Tetragonal Ba2CuMoSe6 from first principles

Ba2CuMoSe6 was derived from Ba2CuTeSe6 (I4/m; itself made from Sr2CuTeO6 by substitution) by replacing Te by Mo.

How was it computed?
The geometry is from PBEsol (GPAW, 550 eV cutoff) under symmetry constraints. Values from the machine-learned potential PET-OMat-S follow a separate relaxation.

Computing times, on virtual CPUs of a shared Intel Xeon server
Method | k-points | One run
PBEsol (GPAW) | 6×6×6 | 2.7 min on 8 CPUs
PET-OMat-S | n/a | under 1 s on 1 CPU
One run is the wall time to compute the 10-atom cell from scratch, at fixed geometry with those k-points, plus any analysis of its bands, orbitals and charges, which differs between methods.

A machine-learned potential finds that this structure, once disturbed, distorts and gains at least 47 meV per atom. The density of states is a broadened average over interpolated bands, and can be 20% or more from the value at the Fermi level itself. The spins were started parallel, and another order may lie lower.

Where are the atoms?
{"space_group": "I4/m (No. 87)", "abc_angstrom": [6.44, 6.44, 12.241], "angles": [90, 90, 90], "sites": [["Cu", "2a", 0, 0, 0], ["Se", "8h", 0.1339, 0.353, 0], ["Se", "4e", 0, 0, 0.2873], ["Mo", "2b", 0, 0, 0.5], ["Ba", "4d", 0, 0.5, 0.25]]}

What does the calculation predict?
Formation energy (eV/atom): PBEsol gives −0.879, PET-OMat-S gives −0.871
Spin moment per atom (μB): PBEsol gives 0.13
Volume per atom (Å³): PBEsol gives 25.39, PET-OMat-S gives 26.67
Bulk modulus (GPa): PET-OMat-S gives 45
Density of states at E_F (states/eV per atom): PBEsol gives 0.46

It has no band gap in PBEsol, and the states at the Fermi level are mainly Mo d and Se p.

What is known of its stability?
At 0 K, PET-OMat-S finds it unstable, with imaginary vibration at the zone centre (down to 61i cm⁻¹).